Monoclinic HfVPt5NiSi8 from first principles

This crystal was modelled from Hf2Pt5NiSi8 (Pm; itself made from PtSi by substitution) by replacing 50% of the Hf by V in an ordered pattern.

Method
We optimised the atoms and lattice with plane-wave r2SCAN in VASP, keeping the symmetry. For comparison we relaxed it with PBEsol (VASP) and the machine-learned potential SevenNet-l3i5.

Computing times, on virtual CPUs of a shared Intel Xeon server
Method | k-points | One run
r2SCAN (VASP) | 5×4×5 | 2.9 min on 16 CPUs
PBEsol (VASP) | 5×4×5 | 3.1 min on 8 CPUs
revTPSS (VASP) | 5×4×5 | 6.1 min on 6 CPUs
SevenNet-l3i5 | n/a | under 1 s on 1 CPU
One run is the wall time to compute the 16-atom cell from scratch, at fixed geometry with those k-points, plus any analysis of its bands, orbitals and charges, which differs between methods.

The properties listed below are for a state with no moment on Ni. The density of states is a broadened average over interpolated bands, and can be 20% or more from the value at the Fermi level itself.

Structure
The crystal is monoclinic (Pm). Its primitive cell in fractional coordinates:
a, b, c = 5.538, 6.914, 6.265 Å; α, β, γ = 90°, 89.64°, 90°
Si 0.6675 0 0.0598
Si 0.3184 0.2381 0.9365
Si 0.1982 0 0.4515
Si 0.8306 0.2176 0.5797
Si 0.6778 0.5 0.0735
Si 0.3184 0.7619 0.9365
Si 0.1481 0.5 0.3925
Si 0.8306 0.7824 0.5797
Ni 0.0122 0 0.8047
V 0.5114 0 0.7038
Hf 0.5063 0.5 0.6791
Pt 0.4981 0.2568 0.3155
Pt 0.9944 0.2229 0.1997
Pt 0.4981 0.7432 0.3155
Pt 0.9955 0.5 0.7726
Pt 0.9944 0.7771 0.1997

Properties
Property | Method and value
Formation energy (eV/atom) | r2SCAN gives −0.545, PBEsol gives −0.600, SevenNet-l3i5 gives −0.622
Volume per atom (Å³) | r2SCAN gives 14.99, PBEsol gives 14.77, SevenNet-l3i5 gives 15.08
Bulk modulus (GPa) | SevenNet-l3i5 gives 159
Density of states within 0.4 eV of E_F (states/eV per atom) | r2SCAN gives 0.38, PBEsol gives 0.42

It has no band gap in r2SCAN.

Stability
At 0 K, SevenNet-l3i5 finds no imaginary vibration at the zone centre. Its r2SCAN energy of mixing from Hf2Pt5NiSi8 and V2Pt5NiSi8 in the Pm structure is −8 meV/atom.